Relaxed structures: MgCd2BeS4

In MgCd2BeS4, every S atom was replaced by Se or Te. Each began in the structure of MgCd2BeS4, and the atoms and the lattice relaxed within its symmetry.

MgCd2BeS4 (Pm), relaxed in r2SCAN+D4:
{"group": "Pm", "cell": {"a": 6.458, "b": 3.89, "c": 6.834, "beta": 90.04}, "sites": [["Be", "1b", 0.499, 0.5, 0.1613], ["Cd", "1a", 0.9886, 0, 0.3205], ["Cd", "1b", 0.9945, 0.5, 0.8481], ["Mg", "1a", 0.5018, 0, 0.6662], ["S", "1a", 0.1278, 0, 0.6609], ["S", "1a", 0.5997, 0, 0.3075], ["S", "1b", 0.175, 0.5, 0.1703], ["S", "1b", 0.6056, 0.5, 0.8654]]}

MgCd2BeSe4 (Pm), relaxed in PBEsol:
{"group": "Pm", "cell": {"a": 6.724, "b": 4.067, "c": 7.172, "beta": 90.03}, "sites": [["Be", "1b", 0.5008, 0.5, 0.1636], ["Cd", "1a", 0.9882, 0, 0.3203], ["Cd", "1b", 0.9965, 0.5, 0.8467], ["Mg", "1a", 0.5043, 0, 0.6665], ["Se", "1a", 0.1246, 0, 0.6593], ["Se", "1a", 0.5996, 0, 0.307], ["Se", "1b", 0.1697, 0.5, 0.1696], ["Se", "1b", 0.6082, 0.5, 0.8671]]}

MgCd2BeTe4 (Pm), relaxed in PBEsol:
{"group": "Pm", "cell": {"a": 7.237, "b": 4.376, "c": 7.732, "beta": 90.01}, "sites": [["Be", "1b", 0.5009, 0.5, 0.166], ["Cd", "1a", 0.99, 0, 0.3213], ["Cd", "1b", 0.9967, 0.5, 0.8449], ["Mg", "1a", 0.5044, 0, 0.6657], ["Te", "1a", 0.1213, 0, 0.6595], ["Te", "1a", 0.6037, 0, 0.3081], ["Te", "1b", 0.1632, 0.5, 0.168], ["Te", "1b", 0.6117, 0.5, 0.8665]]}

MgCd2BeTe4 (Pm), relaxed in r2SCAN+D4:
{"group": "Pm", "cell": {"a": 7.294, "b": 4.398, "c": 7.749, "beta": 90.01}, "sites": [["Be", "1b", 0.5004, 0.5, 0.1648], ["Cd", "1a", 0.9899, 0, 0.3218], ["Cd", "1b", 0.9959, 0.5, 0.8449], ["Mg", "1a", 0.5029, 0, 0.666], ["Te", "1a", 0.1234, 0, 0.6604], ["Te", "1a", 0.6044, 0, 0.3099], ["Te", "1b", 0.1637, 0.5, 0.1683], ["Te", "1b", 0.6113, 0.5, 0.8639]]}

MgCd2BeSe4 (Pm), held on the lattice of MgCd2BeS4, relaxed in r2SCAN:
{"group": "Pm", "cell": {"a": 6.476, "b": 3.91, "c": 6.859, "beta": 90.02}, "sites": [["Be", "1b", 0.5025, 0.5, 0.1674], ["Cd", "1a", 0.9807, 0, 0.3177], ["Cd", "1b", 0.9939, 0.5, 0.8465], ["Mg", "1a", 0.5105, 0, 0.6651], ["Se", "1a", 0.1323, 0, 0.6568], ["Se", "1a", 0.594, 0, 0.308], ["Se", "1b", 0.1731, 0.5, 0.1718], ["Se", "1b", 0.6049, 0.5, 0.8667]]}

MgCd2BeSe4 (Pm), held on the lattice of MgCd2BeS4, relaxed in PBEsol:
{"group": "Pm", "cell": {"a": 6.414, "b": 3.877, "c": 6.833, "beta": 90.06}, "sites": [["Be", "1b", 0.5028, 0.5, 0.1704], ["Cd", "1a", 0.9789, 0, 0.316], ["Cd", "1b", 0.9948, 0.5, 0.8444], ["Mg", "1a", 0.5148, 0, 0.6661], ["Se", "1a", 0.1326, 0, 0.6536], ["Se", "1a", 0.5913, 0, 0.308], ["Se", "1b", 0.1718, 0.5, 0.1702], ["Se", "1b", 0.605, 0.5, 0.8713]]}
